Relaxed structures: InAl4PAs4

In InAl4PAs4, every P atom was replaced by N or Sb. Each began in the structure of InAl4PAs4, and the atoms and the lattice relaxed within its symmetry.

InAl4PAs4 (Imm2), relaxed in HSE06 (our DFT code):
{"group": "Imm2", "cell": {"a": 4.044, "b": 4.044, "c": 28.642}, "sites": [["Al", "2a", 0, 0, 0.207], ["Al", "2a", 0, 0, 0.3971], ["Al", "2a", 0, 0, 0.7987], ["Al", "2a", 0, 0, 0.9958], ["As", "2b", 0, 0.5, 0.0443], ["As", "2b", 0, 0.5, 0.4464], ["As", "2b", 0, 0.5, 0.6585], ["As", "2b", 0, 0.5, 0.8479], ["In", "2a", 0, 0, 0.6015], ["P", "2b", 0, 0.5, 0.2529]]}

InAl4PAs4 (Imm2), relaxed in AM05 (VASP):
{"group": "Imm2", "cell": {"a": 4.049, "b": 4.049, "c": 28.594}, "sites": [["Al", "2b", 0, 0.5, 0.207], ["Al", "2b", 0, 0.5, 0.397], ["Al", "2b", 0, 0.5, 0.7985], ["Al", "2b", 0, 0.5, 0.9959], ["As", "2a", 0, 0, 0.0445], ["As", "2a", 0, 0, 0.4464], ["As", "2a", 0, 0, 0.6585], ["As", "2a", 0, 0, 0.8478], ["In", "2b", 0, 0.5, 0.6016], ["P", "2a", 0, 0, 0.2528]]}

InAl4PAs4 (Imm2), relaxed in r2SCAN+SOC (our DFT code):
{"group": "Imm2", "cell": {"a": 4.044, "b": 4.044, "c": 28.622}, "sites": [["Al", "2b", 0, 0.5, 0.207], ["Al", "2b", 0, 0.5, 0.3971], ["Al", "2b", 0, 0.5, 0.7988], ["Al", "2b", 0, 0.5, 0.9957], ["As", "2a", 0, 0, 0.0442], ["As", "2a", 0, 0, 0.4464], ["As", "2a", 0, 0, 0.6586], ["As", "2a", 0, 0, 0.8479], ["In", "2b", 0, 0.5, 0.6014], ["P", "2a", 0, 0, 0.2529]]}

InAl4PAs4 (Imm2), relaxed in MS-B86bl (VASP):
{"group": "Imm2", "cell": {"a": 4.068, "b": 4.069, "c": 28.82}, "sites": [["Al", "2b", 0, 0.5, 0.207], ["Al", "2b", 0, 0.5, 0.3971], ["Al", "2b", 0, 0.5, 0.7985], ["Al", "2b", 0, 0.5, 0.9959], ["As", "2a", 0, 0, 0.0444], ["As", "2a", 0, 0, 0.4464], ["As", "2a", 0, 0, 0.6585], ["As", "2a", 0, 0, 0.8478], ["In", "2b", 0, 0.5, 0.6016], ["P", "2a", 0, 0, 0.2528]]}

InAl4PAs4 (Imm2), relaxed in PBE0+SOC (our DFT code):
{"group": "Imm2", "cell": {"a": 4.041, "b": 4.041, "c": 28.631}, "sites": [["Al", "2b", 0, 0.5, 0.207], ["Al", "2b", 0, 0.5, 0.3971], ["Al", "2b", 0, 0.5, 0.7987], ["Al", "2b", 0, 0.5, 0.9958], ["As", "2a", 0, 0, 0.0444], ["As", "2a", 0, 0, 0.4464], ["As", "2a", 0, 0, 0.6585], ["As", "2a", 0, 0, 0.8479], ["In", "2b", 0, 0.5, 0.6015], ["P", "2a", 0, 0, 0.2528]]}

InAl4PAs4 (Imm2), relaxed in optB88-vdW (CP2K):
{"group": "Imm2", "cell": {"a": 4.082, "b": 4.082, "c": 28.946}, "sites": [["Al", "2b", 0, 0.5, 0.0047], ["Al", "2b", 0, 0.5, 0.2014], ["Al", "2b", 0, 0.5, 0.6032], ["Al", "2b", 0, 0.5, 0.7924], ["As", "2a", 0, 0, 0.054], ["As", "2a", 0, 0, 0.4564], ["As", "2a", 0, 0, 0.6523], ["As", "2a", 0, 0, 0.8405], ["In", "2b", 0, 0.5, 0.3984], ["P", "2a", 0, 0, 0.2468]]}

InAl4NAs4 (Imm2), relaxed in HSE06 (our DFT code):
{"group": "Imm2", "cell": {"a": 3.901, "b": 3.904, "c": 26.896}, "sites": [["Al", "2a", 0, 0, 0.0046], ["Al", "2a", 0, 0, 0.2207], ["Al", "2a", 0, 0, 0.6132], ["Al", "2a", 0, 0, 0.7732], ["As", "2b", 0, 0.5, 0.0589], ["As", "2b", 0, 0.5, 0.4511], ["As", "2b", 0, 0.5, 0.6667], ["As", "2b", 0, 0.5, 0.8264], ["In", "2a", 0, 0, 0.3885], ["N", "2b", 0, 0.5, 0.2467]]}

InAl4NAs4 (Imm2), relaxed in PBEsol (our DFT code):
{"group": "Imm2", "cell": {"a": 3.907, "b": 3.912, "c": 26.656}, "sites": [["Al", "2a", 0, 0, 0.0046], ["Al", "2a", 0, 0, 0.222], ["Al", "2a", 0, 0, 0.6137], ["Al", "2a", 0, 0, 0.772], ["As", "2b", 0, 0.5, 0.0591], ["As", "2b", 0, 0.5, 0.4508], ["As", "2b", 0, 0.5, 0.6675], ["As", "2b", 0, 0.5, 0.8256], ["In", "2a", 0, 0, 0.388], ["N", "2b", 0, 0.5, 0.2467]]}

InAl4NAs4 (Imm2), relaxed in r2SCAN (our DFT code):
{"group": "Imm2", "cell": {"a": 3.9, "b": 3.902, "c": 26.966}, "sites": [["Al", "2a", 0, 0, 0.0047], ["Al", "2a", 0, 0, 0.2199], ["Al", "2a", 0, 0, 0.6128], ["Al", "2a", 0, 0, 0.7739], ["As", "2b", 0, 0.5, 0.0587], ["As", "2b", 0, 0.5, 0.4515], ["As", "2b", 0, 0.5, 0.6661], ["As", "2b", 0, 0.5, 0.8268], ["In", "2a", 0, 0, 0.3889], ["N", "2b", 0, 0.5, 0.2467]]}

InAl4NAs4 (Imm2), relaxed in r2SCAN+SOC (our DFT code):
{"group": "Imm2", "cell": {"a": 3.9, "b": 3.902, "c": 26.974}, "sites": [["Al", "2a", 0, 0, 0.0046], ["Al", "2a", 0, 0, 0.2199], ["Al", "2a", 0, 0, 0.6128], ["Al", "2a", 0, 0, 0.774], ["As", "2b", 0, 0.5, 0.0587], ["As", "2b", 0, 0.5, 0.4515], ["As", "2b", 0, 0.5, 0.6661], ["As", "2b", 0, 0.5, 0.8269], ["In", "2a", 0, 0, 0.3889], ["N", "2b", 0, 0.5, 0.2467]]}

InAl4NAs4 (Imm2), relaxed in MS-B86bl (VASP):
{"group": "Imm2", "cell": {"a": 3.931, "b": 3.938, "c": 26.969}, "sites": [["Al", "2b", 0, 0.5, 0.0046], ["Al", "2b", 0, 0.5, 0.2211], ["Al", "2b", 0, 0.5, 0.6133], ["Al", "2b", 0, 0.5, 0.7729], ["As", "2a", 0, 0, 0.0589], ["As", "2a", 0, 0, 0.4511], ["As", "2a", 0, 0, 0.6669], ["As", "2a", 0, 0, 0.8262], ["In", "2b", 0, 0.5, 0.3885], ["N", "2a", 0, 0, 0.2467]]}

InAl4NAs4 (Imm2), relaxed in PBE0+SOC (our DFT code):
{"group": "Imm2", "cell": {"a": 3.899, "b": 3.902, "c": 26.896}, "sites": [["Al", "2a", 0, 0, 0.0046], ["Al", "2a", 0, 0, 0.2206], ["Al", "2a", 0, 0, 0.6131], ["Al", "2a", 0, 0, 0.7734], ["As", "2b", 0, 0.5, 0.0588], ["As", "2b", 0, 0.5, 0.4511], ["As", "2b", 0, 0.5, 0.6666], ["As", "2b", 0, 0.5, 0.8266], ["In", "2a", 0, 0, 0.3885], ["N", "2b", 0, 0.5, 0.2468]]}

InAl4NAs4 (Imm2), relaxed in optB88-vdW (CP2K):
{"group": "Imm2", "cell": {"a": 3.937, "b": 3.939, "c": 27.428}, "sites": [["Al", "2a", 0, 0, 0.0051], ["Al", "2a", 0, 0, 0.2185], ["Al", "2a", 0, 0, 0.6125], ["Al", "2a", 0, 0, 0.7747], ["As", "2b", 0, 0.5, 0.0588], ["As", "2b", 0, 0.5, 0.4524], ["As", "2b", 0, 0.5, 0.6653], ["As", "2b", 0, 0.5, 0.827], ["In", "2a", 0, 0, 0.3894], ["N", "2b", 0, 0.5, 0.2463]]}

InAl4SbAs4 (Imm2), relaxed in HSE06 (our DFT code):
{"group": "Imm2", "cell": {"a": 4.144, "b": 4.144, "c": 29.335}, "sites": [["Al", "2a", 0, 0, 0.1979], ["Al", "2a", 0, 0, 0.4019], ["Al", "2a", 0, 0, 0.8077], ["Al", "2a", 0, 0, 0.9958], ["As", "2b", 0, 0.5, 0.0421], ["As", "2b", 0, 0.5, 0.4488], ["As", "2b", 0, 0.5, 0.6515], ["As", "2b", 0, 0.5, 0.8549], ["In", "2a", 0, 0, 0.5967], ["Sb", "2b", 0, 0.5, 0.2528]]}

InAl4SbAs4 (Imm2), relaxed in AM05 (VASP):
{"group": "Imm2", "cell": {"a": 4.15, "b": 4.151, "c": 29.296}, "sites": [["Al", "2a", 0, 0, 0.1977], ["Al", "2a", 0, 0, 0.402], ["Al", "2a", 0, 0, 0.8079], ["Al", "2a", 0, 0, 0.9959], ["As", "2b", 0, 0.5, 0.0421], ["As", "2b", 0, 0.5, 0.4489], ["As", "2b", 0, 0.5, 0.6512], ["As", "2b", 0, 0.5, 0.855], ["In", "2a", 0, 0, 0.5966], ["Sb", "2b", 0, 0.5, 0.2528]]}

InAl4SbAs4 (Imm2), relaxed in r2SCAN+SOC (our DFT code):
{"group": "Imm2", "cell": {"a": 4.145, "b": 4.145, "c": 29.309}, "sites": [["Al", "2a", 0, 0, 0.1978], ["Al", "2a", 0, 0, 0.402], ["Al", "2a", 0, 0, 0.8078], ["Al", "2a", 0, 0, 0.9958], ["As", "2b", 0, 0.5, 0.0419], ["As", "2b", 0, 0.5, 0.4488], ["As", "2b", 0, 0.5, 0.6515], ["As", "2b", 0, 0.5, 0.855], ["In", "2a", 0, 0, 0.5966], ["Sb", "2b", 0, 0.5, 0.2528]]}

InAl4SbAs4 (Imm2), relaxed in MS-B86bl (VASP):
{"group": "Imm2", "cell": {"a": 4.172, "b": 4.173, "c": 29.517}, "sites": [["Al", "2b", 0, 0.5, 0.0041], ["Al", "2b", 0, 0.5, 0.1922], ["Al", "2b", 0, 0.5, 0.598], ["Al", "2b", 0, 0.5, 0.8023], ["As", "2a", 0, 0, 0.0511], ["As", "2a", 0, 0, 0.4579], ["As", "2a", 0, 0, 0.645], ["As", "2a", 0, 0, 0.8487], ["In", "2b", 0, 0.5, 0.4034], ["Sb", "2a", 0, 0, 0.2472]]}

InAl4SbAs4 (Imm2), relaxed in PBE0+SOC (our DFT code):
{"group": "Imm2", "cell": {"a": 4.14, "b": 4.14, "c": 29.325}, "sites": [["Al", "2a", 0, 0, 0.1979], ["Al", "2a", 0, 0, 0.4019], ["Al", "2a", 0, 0, 0.8077], ["Al", "2a", 0, 0, 0.9959], ["As", "2b", 0, 0.5, 0.0421], ["As", "2b", 0, 0.5, 0.4488], ["As", "2b", 0, 0.5, 0.6514], ["As", "2b", 0, 0.5, 0.8549], ["In", "2a", 0, 0, 0.5967], ["Sb", "2b", 0, 0.5, 0.2528]]}

InAl4SbAs4 (Imm2), relaxed in optB88-vdW (CP2K):
{"group": "Imm2", "cell": {"a": 4.19, "b": 4.191, "c": 29.645}, "sites": [["Al", "2a", 0, 0, 0.1985], ["Al", "2a", 0, 0, 0.4017], ["Al", "2a", 0, 0, 0.8076], ["Al", "2a", 0, 0, 0.9954], ["As", "2b", 0, 0.5, 0.0413], ["As", "2b", 0, 0.5, 0.4485], ["As", "2b", 0, 0.5, 0.6523], ["As", "2b", 0, 0.5, 0.8548], ["In", "2a", 0, 0, 0.5967], ["Sb", "2b", 0, 0.5, 0.2531]]}
